Relaxed structures: Sr2YTaO6

In Sr2YTaO6, one Ta atom in 4 was replaced by V, Ru or Hf. All runs used one cell of 40 atoms, in which the atoms and the lattice relaxed.

Sr2YTaO6 (P21/c), relaxed in PBE0:
{"group": "P2_1/c", "cell": {"a": 5.797, "b": 5.878, "c": 10.055, "beta": 125.01}, "sites": [["O", "4e", 0.185, 0.0244, 0.2656], ["O", "4e", 0.2675, 0.6973, 0.0407], ["O", "4e", 0.3502, 0.2264, 0.0449], ["Sr", "4e", 0.258, 0.0361, 0.7495], ["Ta", "2d", 0.5, 0, 0.5], ["Y", "2a", 0, 0, 0]]}

V substituting for Ta in Sr2YTaO6 (P21/c), 1 in 4, relaxed in r2SCAN:
{"group": "P-1", "cell": {"a": 8.219, "b": 8.228, "c": 10.019, "alpha": 113.87, "beta": 113.76, "gamma": 90.6}, "sites": [["O", "2i", 0.0362, 0.3148, 0.5423], ["O", "2i", 0.0614, 0.2894, 0.0487], ["O", "2i", 0.0822, 0.1046, 0.2649], ["O", "2i", 0.1479, 0.676, 0.2333], ["O", "2i", 0.2133, 0.5107, 0.9547], ["O", "2i", 0.232, 0.0378, 0.5438], ["O", "2i", 0.273, 0.4693, 0.4643], ["O", "2i", 0.2877, 0.9854, 0.0317], ["O", "2i", 0.3622, 0.8519, 0.7732], ["O", "2i", 0.4207, 0.3953, 0.7358], ["O", "2i", 0.4531, 0.2123, 0.9684], ["O", "2i", 0.4608, 0.1857, 0.4529], ["Sr", "2i", 0.1138, 0.6449, 0.753], ["Sr", "2i", 0.1188, 0.1426, 0.756], ["Sr", "2i", 0.3924, 0.3465, 0.2479], ["Sr", "2i", 0.4003, 0.8656, 0.2442], ["Ta", "1c", 0, 0.5, 0], ["Ta", "2i", 0.2507, 0.2512, 0.5006], ["V", "1d", 0.5, 0, 0], ["Y", "1a", 0, 0, 0], ["Y", "1e", 0.5, 0.5, 0], ["Y", "2i", 0.2486, 0.7507, 0.496]]}

V substituting for Ta in Sr2YTaO6 (P21/c), 1 in 4, relaxed in PBEsol:
{"group": "P-1", "cell": {"a": 8.178, "b": 8.188, "c": 9.959, "alpha": 113.82, "beta": 113.69, "gamma": 90.76}, "sites": [["O", "2i", 0.037, 0.3168, 0.5449], ["O", "2i", 0.064, 0.2901, 0.0509], ["O", "2i", 0.079, 0.1038, 0.2645], ["O", "2i", 0.1487, 0.6793, 0.2337], ["O", "2i", 0.2129, 0.5114, 0.9528], ["O", "2i", 0.2325, 0.0382, 0.5459], ["O", "2i", 0.2732, 0.4691, 0.4626], ["O", "2i", 0.2878, 0.9845, 0.0328], ["O", "2i", 0.3615, 0.8495, 0.7728], ["O", "2i", 0.4242, 0.3963, 0.7363], ["O", "2i", 0.4508, 0.212, 0.9666], ["O", "2i", 0.4598, 0.1836, 0.45], ["Sr", "2i", 0.112, 0.6461, 0.753], ["Sr", "2i", 0.1178, 0.1447, 0.7558], ["Sr", "2i", 0.3934, 0.3446, 0.2479], ["Sr", "2i", 0.4019, 0.8648, 0.2435], ["Ta", "1c", 0, 0.5, 0], ["Ta", "2i", 0.2508, 0.2513, 0.5007], ["V", "1d", 0.5, 0, 0], ["Y", "1a", 0, 0, 0], ["Y", "1e", 0.5, 0.5, 0], ["Y", "2i", 0.2487, 0.7508, 0.4959]]}

V substituting for Ta in Sr2YTaO6 (P21/c), 1 in 4, relaxed in r2SCAN+D3(BJ)-ATM:
{"group": "P-1", "cell": {"a": 8.201, "b": 8.21, "c": 9.998, "alpha": 113.87, "beta": 113.78, "gamma": 90.59}, "sites": [["O", "2i", 0.0363, 0.3154, 0.5426], ["O", "2i", 0.062, 0.2896, 0.0492], ["O", "2i", 0.0819, 0.1043, 0.2648], ["O", "2i", 0.1482, 0.6767, 0.2333], ["O", "2i", 0.2132, 0.5108, 0.9543], ["O", "2i", 0.2317, 0.0378, 0.5441], ["O", "2i", 0.2732, 0.4692, 0.464], ["O", "2i", 0.2877, 0.9852, 0.0318], ["O", "2i", 0.3618, 0.8519, 0.773], ["O", "2i", 0.4212, 0.3956, 0.7359], ["O", "2i", 0.4529, 0.2125, 0.9685], ["O", "2i", 0.4609, 0.1851, 0.4527], ["Sr", "2i", 0.1137, 0.6451, 0.7529], ["Sr", "2i", 0.1188, 0.1427, 0.7562], ["Sr", "2i", 0.3926, 0.3464, 0.248], ["Sr", "2i", 0.4004, 0.8655, 0.2441], ["Ta", "1c", 0, 0.5, 0], ["Ta", "2i", 0.2507, 0.2512, 0.5006], ["V", "1d", 0.5, 0, 0], ["Y", "1a", 0, 0, 0], ["Y", "1e", 0.5, 0.5, 0], ["Y", "2i", 0.2485, 0.7507, 0.4959]]}

V substituting for Ta in Sr2YTaO6 (P21/c), 1 in 4, relaxed in PBE0:
{"group": "P-1", "cell": {"a": 8.204, "b": 8.213, "c": 10.001, "alpha": 113.86, "beta": 113.73, "gamma": 90.64}, "sites": [["O", "2i", 0.0361, 0.3144, 0.5421], ["O", "2i", 0.0609, 0.2893, 0.0486], ["O", "2i", 0.0821, 0.105, 0.2648], ["O", "2i", 0.1477, 0.676, 0.2333], ["O", "2i", 0.2135, 0.5105, 0.9549], ["O", "2i", 0.2321, 0.0378, 0.5437], ["O", "2i", 0.2733, 0.4697, 0.465], ["O", "2i", 0.2883, 0.9856, 0.0311], ["O", "2i", 0.3635, 0.8526, 0.7746], ["O", "2i", 0.4208, 0.395, 0.7359], ["O", "2i", 0.4538, 0.2115, 0.9685], ["O", "2i", 0.4605, 0.1858, 0.4524], ["Sr", "2i", 0.1143, 0.645, 0.7533], ["Sr", "2i", 0.1191, 0.1423, 0.7561], ["Sr", "2i", 0.3923, 0.3463, 0.2477], ["Sr", "2i", 0.4002, 0.8658, 0.2438], ["Ta", "1c", 0, 0.5, 0], ["Ta", "2i", 0.2507, 0.2513, 0.5006], ["V", "1d", 0.5, 0, 0], ["Y", "1a", 0, 0, 0], ["Y", "1e", 0.5, 0.5, 0], ["Y", "2i", 0.2488, 0.7509, 0.496]]}

V substituting for Ta in Sr2YTaO6 (P21/c), 1 in 4, relaxed in HSE06:
{"group": "P-1", "cell": {"a": 8.205, "b": 8.213, "c": 10.002, "alpha": 113.86, "beta": 113.73, "gamma": 90.65}, "sites": [["O", "2i", 0.0361, 0.3143, 0.542], ["O", "2i", 0.0608, 0.2893, 0.0485], ["O", "2i", 0.0821, 0.105, 0.2648], ["O", "2i", 0.1477, 0.6759, 0.2333], ["O", "2i", 0.2135, 0.5106, 0.955], ["O", "2i", 0.2321, 0.0377, 0.5437], ["O", "2i", 0.2733, 0.4697, 0.4651], ["O", "2i", 0.2883, 0.9855, 0.0311], ["O", "2i", 0.3635, 0.8525, 0.7746], ["O", "2i", 0.4207, 0.395, 0.7358], ["O", "2i", 0.4537, 0.2115, 0.9684], ["O", "2i", 0.4605, 0.1858, 0.4525], ["Sr", "2i", 0.1143, 0.6449, 0.7533], ["Sr", "2i", 0.119, 0.1423, 0.756], ["Sr", "2i", 0.3923, 0.3463, 0.2476], ["Sr", "2i", 0.4003, 0.8658, 0.2438], ["Ta", "1c", 0, 0.5, 0], ["Ta", "2i", 0.2507, 0.2513, 0.5006], ["V", "1d", 0.5, 0, 0], ["Y", "1a", 0, 0, 0], ["Y", "1e", 0.5, 0.5, 0], ["Y", "2i", 0.2488, 0.7509, 0.496]]}

Ru substituting for Ta in Sr2YTaO6 (P21/c), 1 in 4, spin-polarized, relaxed in r2SCAN:
{"group": "P-1", "cell": {"a": 8.244, "b": 8.249, "c": 10.046, "alpha": 113.85, "beta": 113.72, "gamma": 90.67}, "sites": [["O", "2i", 0.0373, 0.3139, 0.5438], ["O", "2i", 0.0614, 0.2892, 0.0474], ["O", "2i", 0.0821, 0.1046, 0.2652], ["O", "2i", 0.147, 0.6737, 0.2336], ["O", "2i", 0.2137, 0.5128, 0.9562], ["O", "2i", 0.231, 0.0362, 0.5415], ["O", "2i", 0.2705, 0.4669, 0.4614], ["O", "2i", 0.2844, 0.9835, 0.0361], ["O", "2i", 0.3568, 0.8416, 0.7669], ["O", "2i", 0.4199, 0.3953, 0.7352], ["O", "2i", 0.446, 0.2143, 0.9629], ["O", "2i", 0.4618, 0.1866, 0.4551], ["Ru", "1d", 0.5, 0, 0], ["Sr", "2i", 0.1085, 0.6423, 0.7522], ["Sr", "2i", 0.1142, 0.144, 0.7521], ["Sr", "2i", 0.3911, 0.3484, 0.2482], ["Sr", "2i", 0.4, 0.864, 0.2477], ["Ta", "1c", 0, 0.5, 0], ["Ta", "2i", 0.2504, 0.2508, 0.5003], ["Y", "1a", 0, 0, 0], ["Y", "1e", 0.5, 0.5, 0], ["Y", "2i", 0.2489, 0.7499, 0.4969]]}

Ru substituting for Ta in Sr2YTaO6 (P21/c), 1 in 4, spin-polarized, relaxed in PBEsol:
{"group": "P-1", "cell": {"a": 8.201, "b": 8.208, "c": 9.984, "alpha": 113.8, "beta": 113.65, "gamma": 90.83}, "sites": [["O", "2i", 0.038, 0.3161, 0.5463], ["O", "2i", 0.0637, 0.29, 0.05], ["O", "2i", 0.079, 0.1037, 0.2648], ["O", "2i", 0.148, 0.6772, 0.234], ["O", "2i", 0.2133, 0.5128, 0.9541], ["O", "2i", 0.231, 0.0365, 0.5433], ["O", "2i", 0.2708, 0.4668, 0.4598], ["O", "2i", 0.2844, 0.9831, 0.0369], ["O", "2i", 0.3563, 0.84, 0.7665], ["O", "2i", 0.4232, 0.396, 0.7356], ["O", "2i", 0.4447, 0.2141, 0.9618], ["O", "2i", 0.461, 0.1845, 0.4525], ["Ru", "1d", 0.5, 0, 0], ["Sr", "2i", 0.1072, 0.6435, 0.7524], ["Sr", "2i", 0.1134, 0.1458, 0.7521], ["Sr", "2i", 0.3922, 0.3465, 0.2482], ["Sr", "2i", 0.4018, 0.8635, 0.2471], ["Ta", "1c", 0, 0.5, 0], ["Ta", "2i", 0.2504, 0.2509, 0.5004], ["Y", "1a", 0, 0, 0], ["Y", "1e", 0.5, 0.5, 0], ["Y", "2i", 0.2489, 0.7499, 0.4967]]}

Ru substituting for Ta in Sr2YTaO6 (P21/c), 1 in 4, spin-polarized, relaxed in r2SCAN+D3(BJ)-ATM:
{"group": "P-1", "cell": {"a": 8.226, "b": 8.231, "c": 10.024, "alpha": 113.85, "beta": 113.73, "gamma": 90.67}, "sites": [["O", "2i", 0.0373, 0.3145, 0.544], ["O", "2i", 0.062, 0.2893, 0.0479], ["O", "2i", 0.0818, 0.1043, 0.2651], ["O", "2i", 0.1473, 0.6743, 0.2337], ["O", "2i", 0.2137, 0.513, 0.9558], ["O", "2i", 0.2308, 0.0362, 0.5418], ["O", "2i", 0.2707, 0.4669, 0.4611], ["O", "2i", 0.2844, 0.9833, 0.0362], ["O", "2i", 0.3565, 0.8416, 0.7667], ["O", "2i", 0.4203, 0.3956, 0.7353], ["O", "2i", 0.4457, 0.2144, 0.963], ["O", "2i", 0.4618, 0.1861, 0.4549], ["Ru", "1d", 0.5, 0, 0], ["Sr", "2i", 0.1085, 0.6425, 0.7521], ["Sr", "2i", 0.1142, 0.1441, 0.7523], ["Sr", "2i", 0.3913, 0.3482, 0.2483], ["Sr", "2i", 0.4002, 0.8639, 0.2476], ["Ta", "1c", 0, 0.5, 0], ["Ta", "2i", 0.2504, 0.2508, 0.5003], ["Y", "1a", 0, 0, 0], ["Y", "1e", 0.5, 0.5, 0], ["Y", "2i", 0.2488, 0.7499, 0.4968]]}

Ru substituting for Ta in Sr2YTaO6 (P21/c), 1 in 4, spin-polarized, relaxed in PBE0:
{"group": "P-1", "cell": {"a": 8.229, "b": 8.233, "c": 10.027, "alpha": 113.84, "beta": 113.7, "gamma": 90.72}, "sites": [["O", "2i", 0.0372, 0.3136, 0.5436], ["O", "2i", 0.0609, 0.2891, 0.0473], ["O", "2i", 0.0819, 0.1049, 0.2652], ["O", "2i", 0.1467, 0.6736, 0.2337], ["O", "2i", 0.2139, 0.5127, 0.9565], ["O", "2i", 0.2311, 0.0362, 0.5414], ["O", "2i", 0.2707, 0.4672, 0.4619], ["O", "2i", 0.2851, 0.9838, 0.0356], ["O", "2i", 0.3581, 0.8419, 0.7681], ["O", "2i", 0.42, 0.3949, 0.7352], ["O", "2i", 0.4466, 0.2133, 0.9629], ["O", "2i", 0.4615, 0.1867, 0.4547], ["Ru", "1d", 0.5, 0, 0], ["Sr", "2i", 0.1089, 0.6423, 0.7523], ["Sr", "2i", 0.1144, 0.1439, 0.7522], ["Sr", "2i", 0.391, 0.3484, 0.2482], ["Sr", "2i", 0.3997, 0.8641, 0.2473], ["Ta", "1c", 0, 0.5, 0], ["Ta", "2i", 0.2504, 0.2509, 0.5003], ["Y", "1a", 0, 0, 0], ["Y", "1e", 0.5, 0.5, 0], ["Y", "2i", 0.2491, 0.7501, 0.4972]]}

Ru substituting for Ta in Sr2YTaO6 (P21/c), 1 in 4, spin-polarized, relaxed in HSE06:
{"group": "P-1", "cell": {"a": 8.229, "b": 8.234, "c": 10.028, "alpha": 113.83, "beta": 113.7, "gamma": 90.72}, "sites": [["O", "2i", 0.0372, 0.3135, 0.5436], ["O", "2i", 0.0609, 0.2891, 0.0473], ["O", "2i", 0.0819, 0.1049, 0.2652], ["O", "2i", 0.1467, 0.6735, 0.2337], ["O", "2i", 0.214, 0.5128, 0.9566], ["O", "2i", 0.2312, 0.0361, 0.5414], ["O", "2i", 0.2707, 0.4672, 0.462], ["O", "2i", 0.2851, 0.9838, 0.0356], ["O", "2i", 0.3581, 0.8419, 0.7681], ["O", "2i", 0.4199, 0.3949, 0.7352], ["O", "2i", 0.4466, 0.2133, 0.9629], ["O", "2i", 0.4615, 0.1868, 0.4547], ["Ru", "1d", 0.5, 0, 0], ["Sr", "2i", 0.1089, 0.6423, 0.7523], ["Sr", "2i", 0.1143, 0.1439, 0.7521], ["Sr", "2i", 0.391, 0.3484, 0.2481], ["Sr", "2i", 0.3997, 0.8641, 0.2473], ["Ta", "1c", 0, 0.5, 0], ["Ta", "2i", 0.2504, 0.2509, 0.5003], ["Y", "1a", 0, 0, 0], ["Y", "1e", 0.5, 0.5, 0], ["Y", "2i", 0.2491, 0.7501, 0.4972]]}

Hf substituting for Ta in Sr2YTaO6 (P21/c), 1 in 4, spin-polarized, relaxed in r2SCAN:
{"group": "P-1", "cell": {"a": 8.289, "b": 8.298, "c": 10.104, "alpha": 113.76, "beta": 113.7, "gamma": 90.91}, "sites": [["Hf", "1d", 0.5, 0, 0], ["O", "2i", 0.0399, 0.3118, 0.5471], ["O", "2i", 0.0631, 0.2887, 0.044], ["O", "2i", 0.0792, 0.105, 0.2664], ["O", "2i", 0.1445, 0.6684, 0.2339], ["O", "2i", 0.2148, 0.5203, 0.9603], ["O", "2i", 0.2319, 0.034, 0.5392], ["O", "2i", 0.2652, 0.4624, 0.4562], ["O", "2i", 0.2802, 0.9812, 0.0457], ["O", "2i", 0.3503, 0.8182, 0.7584], ["O", "2i", 0.4195, 0.3962, 0.7334], ["O", "2i", 0.4316, 0.2146, 0.9479], ["O", "2i", 0.462, 0.1888, 0.4564], ["Sr", "2i", 0.1004, 0.639, 0.7506], ["Sr", "2i", 0.1083, 0.1487, 0.7476], ["Sr", "2i", 0.3889, 0.3512, 0.2503], ["Sr", "2i", 0.3976, 0.8597, 0.2506], ["Ta", "1c", 0, 0.5, 0], ["Ta", "2i", 0.2499, 0.2499, 0.5002], ["Y", "1a", 0, 0, 0], ["Y", "1e", 0.5, 0.5, 0], ["Y", "2i", 0.2497, 0.7487, 0.4996]]}

Hf substituting for Ta in Sr2YTaO6 (P21/c), 1 in 4, spin-polarized, relaxed in PBEsol:
{"group": "P-1", "cell": {"a": 8.248, "b": 8.251, "c": 10.045, "alpha": 113.69, "beta": 113.65, "gamma": 91.05}, "sites": [["Hf", "1d", 0.5, 0, 0], ["O", "2i", 0.0404, 0.314, 0.5491], ["O", "2i", 0.065, 0.2894, 0.0465], ["O", "2i", 0.0765, 0.1042, 0.2658], ["O", "2i", 0.1453, 0.6718, 0.2342], ["O", "2i", 0.2147, 0.5203, 0.9588], ["O", "2i", 0.2313, 0.0342, 0.5405], ["O", "2i", 0.2659, 0.4624, 0.4547], ["O", "2i", 0.2806, 0.9811, 0.0472], ["O", "2i", 0.3493, 0.8164, 0.7577], ["O", "2i", 0.4221, 0.397, 0.734], ["O", "2i", 0.43, 0.2148, 0.9469], ["O", "2i", 0.4616, 0.1867, 0.4546], ["Sr", "2i", 0.1, 0.6402, 0.7512], ["Sr", "2i", 0.1082, 0.1494, 0.7475], ["Sr", "2i", 0.3902, 0.3495, 0.2503], ["Sr", "2i", 0.3996, 0.8593, 0.2505], ["Ta", "1c", 0, 0.5, 0], ["Ta", "2i", 0.2499, 0.2501, 0.5001], ["Y", "1a", 0, 0, 0], ["Y", "1e", 0.5, 0.5, 0], ["Y", "2i", 0.2496, 0.7489, 0.4997]]}

Hf substituting for Ta in Sr2YTaO6 (P21/c), 1 in 4, spin-polarized, relaxed in r2SCAN+D3(BJ)-ATM:
{"group": "P-1", "cell": {"a": 8.271, "b": 8.28, "c": 10.082, "alpha": 113.77, "beta": 113.7, "gamma": 90.9}, "sites": [["Hf", "1d", 0.5, 0, 0], ["O", "2i", 0.0398, 0.3123, 0.5472], ["O", "2i", 0.0636, 0.2886, 0.0441], ["O", "2i", 0.0789, 0.1047, 0.2662], ["O", "2i", 0.1448, 0.6686, 0.2341], ["O", "2i", 0.2149, 0.5206, 0.9601], ["O", "2i", 0.2316, 0.034, 0.5395], ["O", "2i", 0.2656, 0.4625, 0.456], ["O", "2i", 0.2803, 0.981, 0.0459], ["O", "2i", 0.3501, 0.8178, 0.7585], ["O", "2i", 0.4198, 0.3966, 0.7336], ["O", "2i", 0.4311, 0.2144, 0.9475], ["O", "2i", 0.462, 0.1882, 0.4562], ["Sr", "2i", 0.1002, 0.6389, 0.7506], ["Sr", "2i", 0.1081, 0.1487, 0.7476], ["Sr", "2i", 0.3889, 0.3513, 0.2503], ["Sr", "2i", 0.3977, 0.8596, 0.2507], ["Ta", "1c", 0, 0.5, 0], ["Ta", "2i", 0.2499, 0.25, 0.5002], ["Y", "1a", 0, 0, 0], ["Y", "1e", 0.5, 0.5, 0], ["Y", "2i", 0.2498, 0.7488, 0.4997]]}

Hf substituting for Ta in Sr2YTaO6 (P21/c), 1 in 4, spin-polarized, relaxed in PBE0:
{"group": "P-1", "cell": {"a": 8.289, "b": 8.294, "c": 10.089, "alpha": 113.73, "beta": 113.7, "gamma": 91.02}, "sites": [["Hf", "1c", 0, 0.5, 0], ["O", "2i", 0.0158, 0.7182, 0.9521], ["O", "2i", 0.0339, 0.2331, 0.5405], ["O", "2i", 0.1057, 0.0802, 0.2681], ["O", "2i", 0.1832, 0.6514, 0.2408], ["O", "2i", 0.1907, 0.462, 0.4566], ["O", "2i", 0.2138, 0.432, 0.9479], ["O", "2i", 0.29, 0.0622, 0.045], ["O", "2i", 0.3106, 0.0406, 0.5489], ["O", "2i", 0.3311, 0.8561, 0.7657], ["O", "2i", 0.3962, 0.4214, 0.7348], ["O", "2i", 0.4635, 0.2644, 0.4581], ["O", "2i", 0.4804, 0.785, 0.0396], ["Sr", "2i", 0.1389, 0.6066, 0.7512], ["Sr", "2i", 0.1488, 0.1054, 0.7466], ["Sr", "2i", 0.3504, 0.3852, 0.251], ["Sr", "2i", 0.3615, 0.9032, 0.2488], ["Ta", "1d", 0.5, 0, 0], ["Ta", "2i", 0.2499, 0.2505, 0.5018], ["Y", "1a", 0, 0, 0], ["Y", "1e", 0.5, 0.5, 0], ["Y", "2i", 0.2521, 0.7505, 0.502]]}

Hf substituting for Ta in Sr2YTaO6 (P21/c), 1 in 4, spin-polarized, relaxed in HSE06:
{"group": "P-1", "cell": {"a": 8.29, "b": 8.294, "c": 10.09, "alpha": 113.73, "beta": 113.69, "gamma": 91.03}, "sites": [["Hf", "1c", 0, 0.5, 0], ["O", "2i", 0.0159, 0.7183, 0.9522], ["O", "2i", 0.0339, 0.233, 0.5404], ["O", "2i", 0.1057, 0.0802, 0.2681], ["O", "2i", 0.183, 0.6514, 0.241], ["O", "2i", 0.1908, 0.462, 0.4566], ["O", "2i", 0.214, 0.4321, 0.9482], ["O", "2i", 0.29, 0.0622, 0.0451], ["O", "2i", 0.3106, 0.0407, 0.5489], ["O", "2i", 0.331, 0.8561, 0.7658], ["O", "2i", 0.396, 0.4213, 0.7347], ["O", "2i", 0.4635, 0.2644, 0.4581], ["O", "2i", 0.4804, 0.785, 0.0395], ["Sr", "2i", 0.1389, 0.6066, 0.7513], ["Sr", "2i", 0.1489, 0.1056, 0.7468], ["Sr", "2i", 0.3503, 0.3853, 0.251], ["Sr", "2i", 0.3614, 0.903, 0.2488], ["Ta", "1d", 0.5, 0, 0], ["Ta", "2i", 0.2498, 0.2505, 0.5018], ["Y", "1a", 0, 0, 0], ["Y", "1e", 0.5, 0.5, 0], ["Y", "2i", 0.2521, 0.7505, 0.502]]}
